CsKPO3F (Pnma)

This crystal was modelled from K2PO3F (Pnma) by replacing 50% of the K by Cs in an ordered pattern.

Method
VASP relaxed the cell in r2SCAN, with PBE PAW potentials (O, F, P, K_sv, Cs_sv), a 520 eV cutoff, Gaussian smearing of 0.02 eV. That geometry also served for the hybrid HSE06@PBE (GPAW). A copy was also relaxed with PBEsol (VASP) and the machine-learned potential SevenNet-0.

Computing times, on virtual CPUs of a shared Intel Xeon server
Method | k-points | One run
r2SCAN (VASP) | 3×3×2 | not given
r2SCAN (GPAW) | 3×3×2 | 16 min on 8 CPUs
PBEsol (VASP) | 3×3×2 | not given
LAK (VASP) | 3×3×2 | not given
HSE06@PBE (GPAW) | 2×2×1 | 3.3 min on 8 CPUs
SevenNet-0 | n/a | under 1 s on 1 CPU
One run is the wall time to compute the 28-atom cell from scratch, at fixed geometry with those k-points, plus any analysis of its bands, orbitals and charges, which differs between methods.

The formation energy's elemental references include orthorhombic P.

Structure
Orthorhombic, Pnma (No. 62), with a = 7.952 Å, b = 6.134 Å, c = 10.476 Å
O 4c (0.291, 1/4, 0.4416), 8d (0.235, 0.542, 0.1513)
F 4c (0.025, 1/4, 0.5624)
P 4c (0.231, 1/4, 0.5784)
K 4c (0.006, 1/4, 0.2791)
Cs 4c (0.158, 1/4, 0.9139)

K has 1 F at 2.97 and 6 O at 2.84 to 2.90 Å; P has 1 F at 1.64 and 3 O at 1.51 Å.

Properties
Band gap (eV): r2SCAN gives 5.48, HSE06@PBE gives 6.57, PBEsol gives 4.73
Formation energy (eV/atom): r2SCAN gives −2.632, PBEsol gives −2.474, SevenNet-0 gives −2.431
Volume per atom (Å³): r2SCAN gives 18.25, PBEsol gives 18.08, SevenNet-0 gives 19.43
Bulk modulus (GPa): SevenNet-0 gives 21
Harmonic-mean electron mass (m_e): r2SCAN gives 0.474, PBEsol gives 0.466

In r2SCAN the gap is direct; the valence edge is mainly O p.

Stability
At 0 K, SevenNet-0 finds no imaginary vibration in a supercell of 56 atoms. Its r2SCAN energy of mixing from K2PO3F and Cs2PO3F in the Pnma structure is +10 meV/atom.